Relaxed structures: GeS

The crystal structure of GeS at 2 GPa was changed from rocksalt to Pnma, zinc blende or wurtzite. The composition was held, and the atoms and the lattice relaxed at 2 GPa within each structure's symmetry.

GeS (Pnma), at 2 GPa, relaxed in PBEsol (GPAW):
{"group": "Pnma", "cell": {"a": 10.166, "b": 3.656, "c": 4.02}, "sites": [["Ge", "4c", 0.1178, 0.25, 0.1094], ["S", "4c", 0.146, 0.75, 0.5075]]}

GeS (F-43m), at 2 GPa, relaxed in PBEsol (GPAW):
{"group": "F-43m", "cell": {"a": 5.892}, "sites": [["Ge", "4a", 0, 0, 0], ["S", "4d", 0.25, 0.25, 0.75]]}

GeS (P63mc), at 2 GPa, relaxed in PBEsol (GPAW) (doubtful):
{"group": "P6_3mc", "cell": {"a": 4.46, "c": 5.34}, "sites": [["Ge", "2b", "1/3", "2/3", 0.9517], ["S", "2b", "1/3", "2/3", 0.4243]]}
